Relaxed structures: ZrTiSe3Te

In ZrTiSe3Te, one Ti atom in 4 was replaced by Ga, Nb or Hf. All runs used one cell of 24 atoms, in which the atoms and the lattice relaxed.

ZrTiSe3Te (P3m1), relaxed in HSE06+D3(BJ):
{"group": "P3m1", "cell": {"a": 3.653, "c": 12.019}, "sites": [["Se", "1b", "1/3", "2/3", 0.6394], ["Se", "1c", "2/3", "1/3", 0.3714], ["Se", "1c", "2/3", "1/3", 0.8691], ["Te", "1b", "1/3", "2/3", 0.1311], ["Ti", "1a", 0, 0, 0.9836], ["Zr", "1a", 0, 0, 0.5054]]}

Ga substituting for Ti in ZrTiSe3Te (P3m1), 1 in 4, relaxed in r2SCAN+D3(BJ):
{"group": "P3m1", "cell": {"a": 7.476, "c": 12.632}, "sites": [["Ga", "1a", 0, 0, 0.9953], ["Se", "1b", "1/3", "2/3", 0.6339], ["Se", "1c", "2/3", "1/3", 0.383], ["Se", "1c", "2/3", "1/3", 0.8702], ["Se", "3d", 0.1645, 0.329, 0.8754], ["Se", "3d", 0.167, 0.334, 0.3812], ["Se", "3d", 0.3324, 0.1662, 0.633], ["Te", "1b", "1/3", "2/3", 0.1206], ["Te", "3d", 0.3575, 0.1788, 0.124], ["Ti", "3d", 0.0038, 0.5019, 0.9753], ["Zr", "1a", 0, 0, 0.5064], ["Zr", "3d", 0.0001, 0.5001, 0.5079]]}

Ga substituting for Ti in ZrTiSe3Te (P3m1), 1 in 4, relaxed in rVV10:
{"group": "P3m1", "cell": {"a": 7.575, "c": 12.664}, "sites": [["Ga", "1a", 0, 0, 0.9975], ["Se", "1b", "1/3", "2/3", 0.6358], ["Se", "1c", "2/3", "1/3", 0.3819], ["Se", "1c", "2/3", "1/3", 0.8687], ["Se", "3d", 0.1663, 0.3326, 0.8727], ["Se", "3d", 0.1671, 0.3342, 0.3794], ["Se", "3d", 0.3321, 0.1661, 0.6349], ["Te", "1b", "1/3", "2/3", 0.1229], ["Te", "3d", 0.3631, 0.1815, 0.1267], ["Ti", "3d", 0.0052, 0.5026, 0.974], ["Zr", "1a", 0, 0, 0.5062], ["Zr", "3d", 0.0002, 0.5001, 0.508]]}

Ga substituting for Ti in ZrTiSe3Te (P3m1), 1 in 4, relaxed in HSE06+D3(BJ):
{"group": "P3m1", "cell": {"a": 7.336, "c": 12.114}, "sites": [["Ga", "1a", 0, 0, 0.9943], ["Se", "1b", "1/3", "2/3", 0.6394], ["Se", "1c", "2/3", "1/3", 0.3758], ["Se", "1c", "2/3", "1/3", 0.8662], ["Se", "3d", 0.1653, 0.3306, 0.8705], ["Se", "3d", 0.1671, 0.3342, 0.3734], ["Se", "3d", 0.3321, 0.1661, 0.6383], ["Te", "1b", "1/3", "2/3", 0.1278], ["Te", "3d", 0.3546, 0.1773, 0.1305], ["Ti", "3d", 0.0034, 0.5017, 0.9778], ["Zr", "1a", 0, 0, 0.505], ["Zr", "3d", 0.0003, 0.5001, 0.5068]]}

Nb substituting for Ti in ZrTiSe3Te (P3m1), 1 in 4, relaxed in r2SCAN+D3(BJ):
{"group": "P3m1", "cell": {"a": 7.419, "c": 12.601}, "sites": [["Nb", "1a", 0, 0, 0.9838], ["Se", "1b", "1/3", "2/3", 0.6334], ["Se", "1c", "2/3", "1/3", 0.3792], ["Se", "1c", "2/3", "1/3", 0.8734], ["Se", "3d", 0.1667, 0.3333, 0.379], ["Se", "3d", 0.1686, 0.3372, 0.8707], ["Se", "3d", 0.3333, 0.1667, 0.6335], ["Te", "1b", "1/3", "2/3", 0.1251], ["Te", "3d", 0.3371, 0.1686, 0.127], ["Ti", "3d", 0.5002, 0.0004, 0.983], ["Zr", "1a", 0, 0, 0.5063], ["Zr", "3d", 0.5, 0, 0.5064]]}

Nb substituting for Ti in ZrTiSe3Te (P3m1), 1 in 4, relaxed in rVV10:
{"group": "P3m1", "cell": {"a": 7.504, "c": 12.645}, "sites": [["Nb", "1a", 0, 0, 0.9836], ["Se", "1b", "1/3", "2/3", 0.6352], ["Se", "1c", "2/3", "1/3", 0.3773], ["Se", "1c", "2/3", "1/3", 0.8719], ["Se", "3d", 0.1667, 0.3334, 0.377], ["Se", "3d", 0.1687, 0.3373, 0.8689], ["Se", "3d", 0.3333, 0.1667, 0.6353], ["Te", "1b", "1/3", "2/3", 0.1271], ["Te", "3d", 0.3371, 0.1685, 0.1292], ["Ti", "3d", 0.5002, 0.0004, 0.9827], ["Zr", "1a", 0, 0, 0.5062], ["Zr", "3d", 0.5, 0.0001, 0.5063]]}

Nb substituting for Ti in ZrTiSe3Te (P3m1), 1 in 4, relaxed in HSE06+D3(BJ):
{"group": "P3m1", "cell": {"a": 7.263, "c": 12.07}, "sites": [["Nb", "1a", 0, 0, 0.9861], ["Se", "1b", "1/3", "2/3", 0.639], ["Se", "1c", "2/3", "1/3", 0.3712], ["Se", "1c", "2/3", "1/3", 0.8685], ["Se", "3d", 0.1667, 0.3334, 0.3706], ["Se", "3d", 0.1689, 0.3377, 0.8658], ["Se", "3d", 0.3333, 0.1666, 0.6392], ["Te", "1b", "1/3", "2/3", 0.1318], ["Te", "3d", 0.3379, 0.169, 0.1341], ["Ti", "3d", 0.5, 0, 0.9844], ["Zr", "1a", 0, 0, 0.505], ["Zr", "3d", 0.5, 0, 0.5053]]}

Hf substituting for Ti in ZrTiSe3Te (P3m1), 1 in 4, relaxed in r2SCAN+D3(BJ):
{"group": "P3m1", "cell": {"a": 7.494, "c": 12.593}, "sites": [["Hf", "1a", 0, 0, 0.98], ["Se", "1b", "1/3", "2/3", 0.6316], ["Se", "1c", "2/3", "1/3", 0.3803], ["Se", "1c", "2/3", "1/3", 0.8763], ["Se", "3d", 0.1666, 0.3332, 0.3801], ["Se", "3d", 0.172, 0.344, 0.8715], ["Se", "3d", 0.3335, 0.1668, 0.6321], ["Te", "1b", "1/3", "2/3", 0.1247], ["Te", "3d", 0.3397, 0.1699, 0.1269], ["Ti", "3d", 0.5003, 0.0005, 0.9837], ["Zr", "1a", 0, 0, 0.5062], ["Zr", "3d", 0.5, 0, 0.506]]}

Hf substituting for Ti in ZrTiSe3Te (P3m1), 1 in 4, relaxed in rVV10:
{"group": "P3m1", "cell": {"a": 7.572, "c": 12.632}, "sites": [["Hf", "1a", 0, 0, 0.9799], ["Se", "1b", "1/3", "2/3", 0.6337], ["Se", "1c", "2/3", "1/3", 0.3783], ["Se", "1c", "2/3", "1/3", 0.8743], ["Se", "3d", 0.1666, 0.3332, 0.378], ["Se", "3d", 0.172, 0.344, 0.8694], ["Se", "3d", 0.3336, 0.1668, 0.6342], ["Te", "1b", "1/3", "2/3", 0.127], ["Te", "3d", 0.3398, 0.1699, 0.1293], ["Ti", "3d", 0.5002, 0.0004, 0.9832], ["Zr", "1a", 0, 0, 0.5062], ["Zr", "3d", 0.5, 0, 0.506]]}

Hf substituting for Ti in ZrTiSe3Te (P3m1), 1 in 4, relaxed in HSE06+D3(BJ):
{"group": "P3m1", "cell": {"a": 7.355, "c": 12.082}, "sites": [["Hf", "1a", 0, 0, 0.9811], ["Se", "1b", "1/3", "2/3", 0.6366], ["Se", "1c", "2/3", "1/3", 0.3729], ["Se", "1c", "2/3", "1/3", 0.8715], ["Se", "3d", 0.1666, 0.3331, 0.3723], ["Se", "3d", 0.1732, 0.3463, 0.8666], ["Se", "3d", 0.3336, 0.1668, 0.6375], ["Te", "1b", "1/3", "2/3", 0.1312], ["Te", "3d", 0.3405, 0.1702, 0.1337], ["Ti", "3d", 0.5005, 0.0011, 0.9856], ["Zr", "1a", 0, 0, 0.5051], ["Zr", "3d", 0.5, 0.0001, 0.5049]]}
